Crystal record: LiMgAuSe2 (Pccm)

LiMgAuSe2 was modelled from KMgAuSe2 (P2/c) by replacing K by Li.

r2SCAN: meta-GGA DFT (our DFT code), gave the structure
HSE06: hybrid DFT (our DFT code), at the r2SCAN geometry
PBEsol: plane-wave DFT (our DFT code), relaxed for itself
r2SCAN+D3(BJ)+SOC: meta-GGA DFT (our DFT code), relaxed for itself

Computing times, on virtual CPUs of a shared AMD EPYC server
Method | k-points | One run
r2SCAN (our DFT code) | 4×5×4 | 48 s on 1 CPU
PBEsol (our DFT code) | 4×5×4 | 35 s on 1 CPU
r2SCAN+D3(BJ)+SOC (our DFT code) | 4×5×4 | 48 s on 2 CPUs
TASK (VASP) | 4×5×4 | not given
DD-RSH-CAM (VASP) | 2×3×2 | not given
HSE06 (our DFT code) | 2×3×2 | 37 s on 1 CPU
One run is the wall time to compute the 10-atom cell from scratch, at fixed geometry with those k-points, plus any analysis of its bands, orbitals and charges, which differs between methods. One run of DD-RSH-CAM (VASP) leaves out the run for its permittivity.

An atom moved by 1.2 Å as the cell relaxed, so its bonds may not be those that it was built with. The cell's proportions changed by 66% as it relaxed.

{"space_group": "Pccm (No. 49)", "abc_angstrom": [5.403, 6.267, 6.695], "angles": [90, 90, 90], "sites": [["Mg", "2h", 0.5, 0.5, 0.25], ["Li", "2e", 0, 0, 0.25], ["Se", "4q", 0.2106, 0.7037, 0], ["Au", "2d", 0.5, 0, 0]]}

Mg has 4 Se at 2.62 Å.

Property | r2SCAN | HSE06 | PBEsol | r2SCAN+D3(BJ)+SOC
Band gap (eV) | 2.43 | 2.80 | 1.91 | 2.20
Formation energy (eV/atom) | −0.997 | n/a | −0.839 | −0.980
Volume per atom (Å³) | 22.67 | n/a | 21.64 | 21.76
Mean static permittivity | 12.5 | n/a | 13.6 | n/a
Bulk modulus (GPa) | n/a | n/a | 30 | n/a
Harmonic-mean electron mass (m_e) | 0.637 | n/a | 0.677 | 0.593
Harmonic-mean hole mass (m_e) | 0.68 | n/a | 0.56 | 0.62

In r2SCAN the gap is indirect; the valence edge is mainly Se p, Au d and Au s; the conduction edge is mainly Au p, Li p and Mg p.

At 0 K, r2SCAN finds no imaginary vibration at the zone centre, though the machine-learned potential SevenNet-l3i5 finds a vibration that is very soft or unstable.